Trigonal ZnSnNSb from first principles

This crystal was built from ZnGeNSb (P3m1; itself made from GaN by substitution) by replacing Ge by Sn.

Method
The DFT code relaxed the cell in PBEsol, with the DFT code's soft PAW datasets, plane waves to 420 eV, Gaussian smearing of 0.1 eV.

Computing times, on virtual CPUs of a shared Intel Xeon (Granite Rapids) server
Method | k-points | One run
PBEsol | 11×11×6 | 52 s on 1 CPU
One run is the wall time to compute the 4-atom cell from scratch, at fixed geometry with those k-points, plus any analysis of its bands, orbitals and charges, which differs between methods.

The cell's proportions changed by 46% as it relaxed. A machine-learned potential finds that this structure, once disturbed, distorts and gains at least 51 meV per atom. The density of states is a broadened average over interpolated bands, and can be 20% or more from the value at the Fermi level itself. The Fermi velocity is from interpolated bands, which at times puts it 10 to 20% too low.

Structure
{"space_group": "P3m1 (No. 156)", "abc_angstrom": [3.279, 3.279, 8.453], "angles": [90, 90, 120], "sites": [["N", "1b", 0.3333, 0.6667, 0.8894], ["Zn", "1a", 0, 0, 0.9439], ["Sn", "1b", 0.3333, 0.6667, 0.6398], ["Sb", "1a", 0, 0, 0.2769]]}

Properties
Property | PBEsol
Formation energy (eV/atom) | 0.212
Volume per atom (Å³) | 19.67
Density of states at E_F (states/eV per atom) | 0.64
Mean Fermi velocity (10⁵ m/s) | 4.7

It has no band gap in PBEsol, and the states at the Fermi level are mainly Sb p and N p. The machine-learned potential SevenNet-0 has no result, as it relaxes the parent to another structure.

Stability
In PBEsol it is unstable against its elements.